Computed properties of Zr2V3IrGa2 (Imm2)

This crystal was built from Ti5IrGa2 (I4/mmm) by replacing Ti by Zr, then replacing 60% of the Zr by V in an ordered pattern.

Method
We optimised the atoms and lattice with plane-wave r2SCAN in our DFT code, keeping the symmetry. We then ran the hybrid HSE06 (our DFT code) on the result. For comparison we relaxed it with PBEsol (our DFT code).

Computing times, on virtual CPUs of a shared Intel Xeon server
Method | k-points | One run
r2SCAN (our DFT code) | 8×8×8 | 2.2 min on 4 CPUs
r2SCAN (VASP) | 8×8×8 | not given
PBEsol (our DFT code) | 8×8×8 | 2.1 min on 2 CPUs
r2SCAN+rVV10 (our DFT code) | 8×8×8 | 2.5 min on 2 CPUs
mBEEF (VASP) | 8×8×8 | not given
HSE06 (our DFT code) | 7×7×7 | 2.3 min on 12 CPUs
HSEsol (our DFT code) | 7×7×7 | 2.6 min on 12 CPUs
One run is the wall time to compute the 8-atom cell from scratch, at fixed geometry with those k-points, plus any analysis of its bands, orbitals and charges, which differs between methods.

r2SCAN tends to overstate a metal's moments. HSE06 tends to make a metal's bands too wide and its moments too large, so a GGA is often nearer to measurement. The density of states is a broadened average over interpolated bands, and can be 20% or more from the value at the Fermi level itself. The spins were started parallel, and another order may lie lower.

Properties
Formation energy (eV/atom): PBEsol gives −0.200
Spin moment per atom (μB): HSE06 gives 0.76, PBEsol gives 0.06
Volume per atom (Å³): PBEsol gives 15.53
Density of states within 0.4 eV of E_F (states/eV per atom): HSE06 gives 0.52, PBEsol gives 1.04

The machine-learned potential SevenNet-0 has no result, as it relaxes the crystal to another structure.

Structure
The crystal is orthorhombic (Imm2). Its primitive cell in JSON:
{"lattice_angstrom": [[0.0, -4.3925, 0.0], [-4.5684, 0.0, 0.0], [2.2842, -2.1963, -6.5366]], "species": ["Zr", "Zr", "V", "V", "V", "Ga", "Ga", "Ir"], "fractional": [[0.9903, 0.0097, 0.0195], [0.1271, 0.3729, 0.7458], [0.6312, 0.8688, 0.7377], [0.3743, 0.1257, 0.2513], [0.8727, 0.6273, 0.2546], [0.2579, 0.7421, 0.4843], [0.7645, 0.2355, 0.471], [0.4821, 0.5179, 0.0358]]}